Relaxed structures: GaInO3

One point defect at a time was put into GaInO3: Ga-on-In antisite; In-on-Ga antisite. The perfect cell has 40 atoms. Its lattice was held, and the atoms relaxed.

A neutral Ga-on-In antisite in GaInO3 (R32), 40-atom cell, relaxed in r2SCAN (VASP):
{"group": "R3", "cell": {"a": 10.557, "c": 13.933}, "sites": [["Ga", "3a", 0, 0, 0.1039], ["Ga", "3a", 0, 0, 0.3958], ["Ga", "3a", 0, 0, 0.8939], ["Ga", "9b", 0.0054, 0.5019, 0.1042], ["Ga", "9b", 0.1652, 0.8301, 0.2267], ["In", "3a", 0, 0, 0.6081], ["In", "9b", 0.0001, 0.5011, 0.3928], ["In", "9b", 0.1675, 0.3386, 0.943], ["O", "9b", 0.0012, 0.1407, 0.9995], ["O", "9b", 0.0029, 0.8309, 0.8326], ["O", "9b", 0.0066, 0.3362, 0.8342], ["O", "9b", 0.0248, 0.1784, 0.3391], ["O", "9b", 0.0287, 0.6947, 0.3313], ["O", "9b", 0.1572, 0.1558, 0.4979], ["O", "9b", 0.1635, 0.4681, 0.3325], ["O", "9b", 0.1658, 0.6704, 0.8324]]}

A neutral In-on-Ga antisite in GaInO3 (R32), 40-atom cell, relaxed in r2SCAN (VASP):
{"group": "R3", "cell": {"a": 10.557, "c": 13.933}, "sites": [["Ga", "3a", 0, 0, 0.8929], ["Ga", "9b", 0.001, 0.5004, 0.1057], ["Ga", "9b", 0.1683, 0.831, 0.23], ["In", "3a", 0, 0, 0.1108], ["In", "3a", 0, 0, 0.393], ["In", "3a", 0, 0, 0.6079], ["In", "9b", 0.0013, 0.5013, 0.6084], ["In", "9b", 0.0046, 0.5024, 0.3921], ["O", "9b", 0.0003, 0.6389, 0.0019], ["O", "9b", 0.0024, 0.8408, 0.501], ["O", "9b", 0.0036, 0.8342, 0.8322], ["O", "9b", 0.0049, 0.3356, 0.8318], ["O", "9b", 0.0272, 0.1929, 0.3319], ["O", "9b", 0.146, 0.0056, 0.9949], ["O", "9b", 0.1522, 0.6718, 0.8354], ["O", "9b", 0.1682, 0.4722, 0.3331]]}

A neutral In-on-Ga antisite in GaInO3 (R32), 40-atom cell, relaxed in PBEsol (VASP):
{"group": "R3", "cell": {"a": 10.567, "c": 13.918}, "sites": [["Ga", "3a", 0, 0, 0.8926], ["Ga", "9b", 0.0009, 0.5004, 0.1061], ["Ga", "9b", 0.1683, 0.8309, 0.2294], ["In", "3a", 0, 0, 0.1112], ["In", "3a", 0, 0, 0.3926], ["In", "3a", 0, 0, 0.608], ["In", "9b", 0.0012, 0.5011, 0.6087], ["In", "9b", 0.0045, 0.5023, 0.3919], ["O", "9b", 0.0003, 0.6387, 0.0018], ["O", "9b", 0.0023, 0.8412, 0.5009], ["O", "9b", 0.004, 0.8342, 0.8323], ["O", "9b", 0.0053, 0.3354, 0.8319], ["O", "9b", 0.0275, 0.1933, 0.3319], ["O", "9b", 0.1456, 0.0055, 0.995], ["O", "9b", 0.1522, 0.6722, 0.8354], ["O", "9b", 0.1683, 0.472, 0.3332]]}
